Relaxed structures: ScInN2

In ScInN2, every In atom was replaced by Al or Ga. Each began in the structure of ScInN2, and the atoms and the lattice relaxed within its symmetry.

ScInN2 (P3m1), relaxed in PBEsol (Quantum ESPRESSO):
{"group": "P3m1", "cell": {"a": 3.53, "c": 5.448}, "sites": [["In", "1c", "2/3", "1/3", 0.9974], ["N", "1a", 0, 0, 0.8749], ["N", "1c", "2/3", "1/3", 0.3966], ["Sc", "1a", 0, 0, 0.4911]]}

ScInN2 (P3m1), relaxed in RPBE (GPAW):
{"group": "P3m1", "cell": {"a": 3.582, "c": 5.6}, "sites": [["In", "1c", "2/3", "1/3", 0.9997], ["N", "1a", 0, 0, 0.872], ["N", "1c", "2/3", "1/3", 0.3954], ["Sc", "1a", 0, 0, 0.4928]]}

ScInN2 (P3m1), relaxed in revTPSS (VASP):
{"group": "P3m1", "cell": {"a": 3.577, "c": 5.481}, "sites": [["In", "1c", "2/3", "1/3", 0.9969], ["N", "1a", 0, 0, 0.8755], ["N", "1c", "2/3", "1/3", 0.3981], ["Sc", "1a", 0, 0, 0.4894]]}

ScInN2 (P3m1), relaxed in rev-vdW-DF2 (CP2K):
{"group": "P3m1", "cell": {"a": 3.56, "c": 5.538}, "sites": [["In", "1c", "2/3", "1/3", 0.999], ["N", "1a", 0, 0, 0.8708], ["N", "1c", "2/3", "1/3", 0.398], ["Sc", "1a", 0, 0, 0.4922]]}

ScAlN2 (P3m1), relaxed in RPBE (GPAW):
{"group": "P3m1", "cell": {"a": 3.364, "c": 5.24}, "sites": [["Al", "1c", "2/3", "1/3", 0.0016], ["N", "1a", 0, 0, 0.9039], ["N", "1c", "2/3", "1/3", 0.3659], ["Sc", "1a", 0, 0, 0.4886]]}

ScAlN2 (P3m1), relaxed in revTPSS (VASP):
{"group": "P3m1", "cell": {"a": 3.348, "c": 5.158}, "sites": [["Al", "1c", "2/3", "1/3", 0.0003], ["N", "1a", 0, 0, 0.9078], ["N", "1c", "2/3", "1/3", 0.3648], ["Sc", "1a", 0, 0, 0.4872]]}

ScAlN2 (P3m1), relaxed in rev-vdW-DF2 (CP2K):
{"group": "P3m1", "cell": {"a": 3.336, "c": 5.165}, "sites": [["Al", "1c", "2/3", "1/3", 0.0004], ["N", "1a", 0, 0, 0.9054], ["N", "1c", "2/3", "1/3", 0.3662], ["Sc", "1a", 0, 0, 0.488]]}

ScGaN2 (P3m1), relaxed in RPBE (GPAW):
{"group": "P3m1", "cell": {"a": 3.427, "c": 5.363}, "sites": [["Ga", "1c", "2/3", "1/3", 0.0019], ["N", "1a", 0, 0, 0.8926], ["N", "1c", "2/3", "1/3", 0.3762], ["Sc", "1a", 0, 0, 0.4892]]}

ScGaN2 (P3m1), relaxed in revTPSS (VASP):
{"group": "P3m1", "cell": {"a": 3.395, "c": 5.246}, "sites": [["Ga", "1c", "2/3", "1/3", 0.0005], ["N", "1a", 0, 0, 0.8992], ["N", "1c", "2/3", "1/3", 0.3724], ["Sc", "1a", 0, 0, 0.4879]]}

ScGaN2 (P3m1), relaxed in rev-vdW-DF2 (CP2K):
{"group": "P3m1", "cell": {"a": 3.389, "c": 5.27}, "sites": [["Ga", "1c", "2/3", "1/3", 0.0001], ["N", "1a", 0, 0, 0.8955], ["N", "1c", "2/3", "1/3", 0.3749], ["Sc", "1a", 0, 0, 0.4895]]}

ScGaN2 (P3m1), held on the lattice of ScInN2, relaxed in PBEsol (Quantum ESPRESSO):
{"group": "P3m1", "cell": {"a": 3.53, "c": 5.448}, "sites": [["Ga", "1c", "2/3", "1/3", 0.0053], ["N", "1a", 0, 0, 0.8933], ["N", "1c", "2/3", "1/3", 0.3743], ["Sc", "1a", 0, 0, 0.4871]]}

ScGaN2 (P3m1), held on the lattice of ScInN2, relaxed in RPBE (GPAW):
{"group": "P3m1", "cell": {"a": 3.582, "c": 5.599}, "sites": [["Ga", "1c", "2/3", "1/3", 0.006], ["N", "1a", 0, 0, 0.8896], ["N", "1c", "2/3", "1/3", 0.3763], ["Sc", "1a", 0, 0, 0.4882]]}

ScGaN2 (P3m1), held on the lattice of ScInN2, relaxed in revTPSS (VASP):
{"group": "P3m1", "cell": {"a": 3.577, "c": 5.482}, "sites": [["Ga", "1c", "2/3", "1/3", 0.0057], ["N", "1a", 0, 0, 0.8948], ["N", "1c", "2/3", "1/3", 0.3734], ["Sc", "1a", 0, 0, 0.486]]}

ScGaN2 (P3m1), held on the lattice of ScInN2, relaxed in rev-vdW-DF2 (CP2K):
{"group": "P3m1", "cell": {"a": 3.561, "c": 5.537}, "sites": [["Ga", "1c", "2/3", "1/3", 0.0053], ["N", "1a", 0, 0, 0.8903], ["N", "1c", "2/3", "1/3", 0.3758], ["Sc", "1a", 0, 0, 0.4886]]}
